Relaxed structures: Mg2Ga

The crystal structure of Mg2Ga was changed from P-62c to P-62m, C2/m or Pnma. The composition was held, and the atoms and the lattice relaxed within each structure's symmetry.

Mg2Ga (P-62c), relaxed in r2SCAN (VASP):
{"group": "P-62c", "cell": {"a": 7.645, "c": 6.981}, "sites": [["Ga", "2b", 0, 0, 0.25], ["Ga", "4f", "1/3", "2/3", 0.0394], ["Mg", "6g", 0, 0.7258, 0], ["Mg", "6h", 0.0252, 0.3986, 0.75]]}

Mg2Ga (P-62m), relaxed in r2SCAN (VASP):
{"group": "P-62m", "cell": {"a": 7.749, "c": 3.383}, "sites": [["Ga", "1a", 0, 0, 0], ["Ga", "2d", "1/3", "2/3", 0.5], ["Mg", "3f", 0, 0.6199, 0], ["Mg", "3g", 0, 0.2789, 0.5]]}

Mg2Ga (P-62m), relaxed in PBEsol (VASP):
{"group": "P-62m", "cell": {"a": 7.767, "c": 3.371}, "sites": [["Ga", "1a", 0, 0, 0], ["Ga", "2d", "1/3", "2/3", 0.5], ["Mg", "3f", 0, 0.6206, 0], ["Mg", "3g", 0, 0.2802, 0.5]]}

Mg2Ga (C2/m), relaxed in r2SCAN (VASP):
{"group": "C2/m", "cell": {"a": 11.719, "b": 3.163, "c": 6.81, "beta": 107.2}, "sites": [["Ga", "4i", 0.1535, 0.5, 0.0338], ["Mg", "4i", 0.0228, 0, 0.2643], ["Mg", "4i", 0.1909, 0.5, 0.6413]]}

Mg2Ga (C2/m), relaxed in PBEsol (VASP):
{"group": "C2/m", "cell": {"a": 11.723, "b": 3.158, "c": 6.819, "beta": 107.11}, "sites": [["Ga", "4i", 0.1544, 0.5, 0.0342], ["Mg", "4i", 0.0231, 0, 0.263], ["Mg", "4i", 0.1897, 0.5, 0.6393]]}

Mg2Ga (Pnma), relaxed in PBEsol (VASP):
{"group": "Pnma", "cell": {"a": 7.77, "b": 3.309, "c": 9.157}, "sites": [["Ga", "4c", 0.2445, 0.75, 0.6323], ["Mg", "4c", 0.049, 0.25, 0.8524], ["Mg", "4c", 0.1205, 0.25, 0.4082]]}
